Relaxed structures: GeSi3O8

One point defect at a time was put into GeSi3O8: O vacancy (site 2 of 3); Ge-on-Si antisite (site 2 of 2). The perfect cell has 24 atoms. Its lattice was held, and the atoms relaxed.

A neutral O vacancy (site 2 of 3) in GeSi3O8 (Cmmm), 24-atom cell, relaxed in r2SCAN (VASP):
23
Lattice="-5.9715 0 0 0 -6.0183 0 2.9858 3.0091 5.4545" pbc="T T T"
O -3.008 -4.903 0.005
Ge -3.013 -3.009 0.016
O -3.008 -1.115 0.005
Ge -5.624 0 0.201
Si -0.024 -3.009 1.349
O -4.193 -3.009 1.418
O -1.826 -3.009 1.436
Si -2.862 0 1.364
O -1.193 0 1.442
O 0.018 -4.197 2.688
O 0.018 -1.821 2.688
O -3.063 -1.148 2.688
Si -0.085 0 2.74
O -3.063 1.148 2.688
Si -3.024 -3.009 2.768
O -1.758 -3.009 3.987
Si 0.078 -3.009 4.045
O -1.231 0 4.03
O 1.135 0 4.012
O 1.819 -3.009 4.054
Si -3.044 0 4.065
O 2.956 -1.117 5.442
O 2.956 1.117 5.442

A neutral Ge-on-Si antisite (site 2 of 2) in GeSi3O8 (Cmmm), 24-atom cell, relaxed in r2SCAN (VASP):
{"group": "Immm", "cell": {"a": 5.972, "b": 6.018, "c": 10.909}, "sites": [["Ge", "2a", 0, 0, 0], ["Ge", "4i", 0, 0, 0.2523], ["O", "4g", 0, 0.3117, 0], ["O", "4h", 0, 0.3069, 0.5], ["O", "8l", 0, 0.3133, 0.2487], ["O", "8m", 0.1982, 0, 0.3815], ["O", "8m", 0.2048, 0, 0.1258], ["Si", "2c", 0, 0, 0.5], ["Si", "4j", 0, 0.5, 0.1236], ["Si", "4j", 0, 0.5, 0.3757]]}

A neutral Ge-on-Si antisite (site 2 of 2) in GeSi3O8 (Cmmm), 24-atom cell, relaxed in PBEsol (Quantum ESPRESSO):
{"group": "Immm", "cell": {"a": 5.991, "b": 6.037, "c": 10.936}, "sites": [["Ge", "2a", 0, 0, 0], ["Ge", "4i", 0, 0, 0.2524], ["O", "4g", 0, 0.312, 0], ["O", "4h", 0, 0.3071, 0.5], ["O", "8l", 0, 0.3136, 0.2488], ["O", "8m", 0.1981, 0, 0.3816], ["O", "8m", 0.2046, 0, 0.1258], ["Si", "2c", 0, 0, 0.5], ["Si", "4j", 0, 0.5, 0.1237], ["Si", "4j", 0, 0.5, 0.3757]]}
